Relaxed structures: Np2Se5

The amount of Sb in Np2Se5 was varied, by putting it in place of one Se atom (4-fold site) in cells of 28 and 14 atoms. In each cell the atoms and the lattice relaxed.

Np2Se5 (P42/nmc), spin-polarized, relaxed in PBEsol:
{"group": "P4_2/nmc", "origin": 2, "cell": {"a": 5.396, "c": 10.315}, "sites": [["Np", "4d", 0.25, 0.25, 0.3493], ["Se", "2a", 0.25, 0.75, 0.25], ["Se", "8g", 0.0071, 0.75, 0.8979]]}

Np2Se5 (P42/nmc), spin-polarized, relaxed in r2SCAN:
{"group": "P4_2/nmc", "origin": 2, "cell": {"a": 5.469, "c": 11.098}, "sites": [["Np", "4d", 0.25, 0.25, 0.3509], ["Se", "2a", 0.25, 0.75, 0.25], ["Se", "8g", 0.0088, 0.75, 0.8966]]}

Sb substituting for Se (4-fold site) in Np2Se5 (P42/nmc), 5% Sb, spin-polarized, relaxed in PBEsol:
{"group": "I-42m", "cell": {"a": 7.661, "c": 20.701}, "sites": [["Np", "8i", 0.2419, 0.2419, 0.5515], ["Np", "8i", 0.2481, 0.2481, 0.3001], ["Sb", "2a", 0, 0, 0], ["Se", "2b", 0, 0, 0.5], ["Se", "4d", 0, 0.5, 0.25], ["Se", "8i", 0.1208, 0.1208, 0.1753], ["Se", "8i", 0.1219, 0.1219, 0.6776], ["Se", "16j", 0.1199, 0.3768, 0.9267]]}

Sb substituting for Se (4-fold site) in Np2Se5 (P42/nmc), 5% Sb, spin-polarized, relaxed in r2SCAN:
{"group": "I-42m", "cell": {"a": 7.879, "c": 21.467}, "sites": [["Np", "8i", 0.2377, 0.2377, 0.552], ["Np", "8i", 0.2498, 0.2498, 0.8001], ["Sb", "2a", 0, 0, 0], ["Se", "2b", 0, 0, 0.5], ["Se", "4d", 0, 0.5, 0.25], ["Se", "8i", 0.1198, 0.1198, 0.6769], ["Se", "8i", 0.1201, 0.1201, 0.1749], ["Se", "16j", 0.1165, 0.3749, 0.9274]]}

Sb substituting for Se (4-fold site) in Np2Se5 (P42/nmc), 10% Sb, spin-polarized, relaxed in PBEsol (doubtful):
{"group": "P-4m2", "cell": {"a": 5.48, "c": 10.223}, "sites": [["Np", "2g", 0, 0.5, 0.099], ["Np", "2g", 0, 0.5, 0.6061], ["Sb", "1d", 0, 0, 0.5], ["Se", "1b", 0.5, 0.5, 0], ["Se", "4j", 0, 0.241, 0.8525], ["Se", "4k", 0.259, 0.5, 0.3539]]}
